CoCr2VO6 (C2)

The starting structure is that of CrVO3 (C2), with the V on one of its sites replaced by Co.

Method
VASP relaxed the atoms and the lattice in PBE+U, with PBE PAW potentials (O, V_pv, Cr_pv, Co), a 520 eV cutoff, Gaussian smearing of 0.05 eV, U = 3.25 eV on V d, U = 3.7 eV on Cr d, U = 3.32 eV on Co d and 5×5×3 k-points along the computed cell's own vectors. r2SCAN was run once at that geometry, with no U, from the same starting spins. Its potential for Cr has the 3p shell in the core. The spins are collinear and spin–orbit coupling is left out, so no moment has an orbital part. An atom's moment is the part within a sphere round it, so the atoms' moments needn't add up to the cell's. In a test, such moments on V to Ni lay typically 0.2 to 0.4 μB from measured ordered moments. In a test, a search of spin orders like the one below ended with antiparallel spins for three in four known antiferromagnets, and with parallel ones for seven in eight ferromagnets.

Computing times, on virtual CPUs of a shared server
Method | k-points | Work | Runs | Total CPU time
PBE+U (VASP) | 5×5×3 | 1 cell of 20 atoms, relaxed | 26 | 19 h
r2SCAN (VASP) | 5×5×3 | 1 cell of 20 atoms, fixed geometry | 1 | 96 min
A total includes any relaxation, mostly from another method's geometry, and further runs for band edges, spin states, other properties or references, whose cells and meshes can differ.

The PBE+U formation energy is against the pure elements, each relaxed by the same method but with no U on V, Cr or Co. It includes the fitted corrections of Wang et al. (2021) that the Materials Project uses: −0.687 eV for each O, −1.700 eV for each V, −1.999 eV for each Cr and −1.638 eV for each Co. In a test on known compounds, such values lay typically 0.05 eV per atom from measured enthalpies, and over 0.18 in one case of ten. It doesn't show whether the crystal is stable against other compounds.

Results
Property | Method and value
Net spin moment of the 20-atom cell | PBE+U gives 0.00 μB, r2SCAN gives 0.00 μB
Formation energy | PBE+U gives −2.160 eV/atom
Volume | PBE+U gives 10.38 Å³ per atom

In PBE+U the state given has antiparallel spins that cancel, and a gap at the computed k-points. Its spins started with sizes of 3 μB on V, 4 μB on Cr and 4 μB on Co. The crystal was first relaxed from a start with parallel spins, and two other patterns of signs were then tried at that geometry. The lower lay 4 meV per atom of Co, Cr or V below the first state, so it was relaxed in its turn and is the one given. The first had parallel spins, with a net moment of 20.00 μB for this cell. So small a difference leaves the true order open. The same was done from low starting moments on Co, which ended 50 meV per atom higher, with up to 0.1 μB on Co. The relaxation kept the symmetry of the atoms and their starting spins. Any distortions of under 0.02 Å were then averaged out.

Structure
The crystal is monoclinic (C2). Its 20-atom cell in JSON:
{"lattice_angstrom": [[4.8786, -2.5279, -0.0388], [4.8786, 2.5279, -0.0388], [-2.751, 0.0, 8.4372]], "species": ["O", "O", "O", "O", "O", "O", "O", "O", "O", "O", "O", "O", "V", "V", "Cr", "Cr", "Cr", "Cr", "Co", "Co"], "fractional": [[0.4635, 0.5286, 0.3484], [0.9751, 0.0359, 0.8275], [0.4321, 0.5679, 0.0], [0.0783, 0.4203, 0.7415], [0.5202, 0.976, 0.595], [0.0245, 0.4653, 0.1084], [0.9641, 0.0249, 0.1725], [0.4714, 0.5365, 0.6516], [0.9344, 0.0656, 0.5], [0.5797, 0.9217, 0.2585], [0.024, 0.4798, 0.405], [0.5347, 0.9755, 0.8916], [0.2178, 0.984, 0.709], [0.016, 0.7822, 0.291], [0.7238, 0.4795, 0.2026], [0.5205, 0.2762, 0.7974], [0.4736, 0.2299, 0.4525], [0.7701, 0.5264, 0.5475], [0.9833, 0.6978, 0.9515], [0.3022, 0.0167, 0.0485]]}

Spin moments in μB, in the same order of atoms:
PBE+U: −0.01 −0.06 0.00 0.06 0.01 0.00 0.06 0.01 0.00 −0.06 −0.01 0.00 1.03 −1.03 2.94 −2.94 2.91 −2.91 2.69 −2.69
r2SCAN: 0.00 −0.08 0.00 0.05 0.00 0.01 0.08 0.00 0.00 −0.05 0.00 −0.01 1.02 −1.02 2.86 −2.86 2.82 −2.82 2.65 −2.65